Relaxed structures: HfSnS2Se2

Sheets with different numbers of (100) layers were taken from layered HfSnS2Se2, stacked as in the bulk. Indices refer to the conventional cell of the ordered crystal (P2/m). Each sheet stands free in vacuum, and its atoms and in-plane lattice relaxed.

A sheet of HfSnS2Se2 (P2/m), 1 layer, relaxed in PBE+D3(BJ) (GPAW):
6
Lattice="3.6831 0 0 0 6.4728 0 0 0 16.2524" pbc="T T F"
Se 0 4.277 6.484
S 1.842 1.113 6.683
Sn 0 0 8.126
Hf 1.842 3.236 8.126
S 1.842 5.36 9.569
Se 0 2.196 9.769

A sheet of HfSnS2Se2 (P2/m), 2 layers, relaxed in PBE+D3(BJ) (GPAW):
12
Lattice="3.6815 0 0 0 6.466 0 0 0 22.1486" pbc="T T F"
Se 0 4.281 6.425
S 1.841 1.146 6.619
Sn 0 0.015 8.04
Hf 1.841 3.259 8.092
S 1.841 5.391 9.504
Se 0 2.2 9.709
Se 0 4.427 12.439
S 1.841 1.237 12.644
Sn 0 0.147 14.108
Hf 1.841 3.368 14.057
S 1.841 5.481 15.53
Se 0 2.347 15.723

A sheet of HfSnS2Se2 (P2/m), 3 layers, relaxed in PBE+D3(BJ) (GPAW):
18
Lattice="3.6814 0 0 0 6.4641 0 0 0 28.0447" pbc="T T F"
Se 0 4.289 6.374
S 1.841 1.158 6.567
Sn 0 0.025 7.987
Hf 1.841 3.269 8.042
S 1.841 5.401 9.453
Se 0 2.21 9.658
Se 0 4.434 12.382
S 1.841 1.27 12.581
Sn 0 0.161 14.022
Hf 1.841 3.393 14.022
S 1.841 5.516 15.463
Se 0 2.353 15.663
Se 0 4.577 18.386
S 1.841 1.386 18.592
Hf 1.841 3.517 20.002
Sn 0 0.298 20.058
S 1.841 5.629 21.478
Se 0 2.498 21.671
